Computed properties of Mg10GdY (C2/m)

This crystal was derived from Mg5Y (Cmmm) by replacing 50% of the Y by Gd in an ordered pattern.

PBEsol: plane-wave DFT (our DFT code), gave the structure
HSE06: hybrid DFT (our DFT code), relaxed for itself
PBEsol+U: plane-wave DFT (VASP; U = 6 eV on Gd f), relaxed for itself

Computing times, on virtual CPUs of a shared AMD EPYC server
Method | k-points | One run
PBEsol (our DFT code) | 5×5×5 | 95 s on 1 CPU
PBEsol+U (VASP) | 5×5×5 | not given
r2SCAN (our DFT code) | 5×5×5 | 1.7 min on 2 CPUs
HSE03 (our DFT code) | 5×5×5 | 2.1 min on 12 CPUs
HSE06 (our DFT code) | 5×5×5 | 94 s on 12 CPUs
One run is the wall time to compute the 12-atom cell from scratch, at fixed geometry with those k-points, plus any analysis of its bands, orbitals and charges, which differs between methods.

PBEsol: This metal's shear constants change too much with the k-mesh or smearing to give. PBEsol: Without U the 4f levels lie too near the Fermi level. HSE06: An open 4f shell can settle in one of several states, which need not be the lowest. PBEsol+U: An open 4f shell can settle in one of several states. HSE06 tends to make a metal's bands too wide and its moments too large, so a GGA is often nearer to measurement. The density of states is a broadened average over interpolated bands, and can be 20% or more from the value at the Fermi level itself. Bulk Mg10GdY was computed with parallel spins. At its relaxed geometry under PBEsol, the lower of two antiparallel starts ends within 15 meV per magnetic atom, so the true order is left open.

Formation energy (eV/atom): PBEsol gives −0.044, HSE06 gives −0.055
Spin moment per atom (μB): PBEsol gives 0.62, HSE06 gives 0.62, PBEsol+U gives 0.63
Volume per atom (Å³): PBEsol gives 24.14, HSE06 gives 24.76, PBEsol+U gives 24.13
Bulk modulus (GPa): PBEsol gives 39
Density of states within 0.4 eV of E_F (states/eV per atom): PBEsol gives 0.84, HSE06 gives 0.46, PBEsol+U gives 0.62

It has no band gap in PBEsol. It has none in HSE03 or HSE06 either.

At 0 K, PBEsol finds no imaginary vibration at the zone centre.

The crystal is monoclinic, C2/m (No. 12), with a = 9.165 Å, b = 9.526 Å, c = 7.016 Å, β = 108.9°. Its sites are Mg 4e (1/4, 1/4, 0), 4i (0.163, 0, 0.649), 4i (0.338, 0, 0.350), 8j (0.083, 0.250, 0.333); Gd 2a (0, 0, 0); Y 2b (0, 1/2, 0).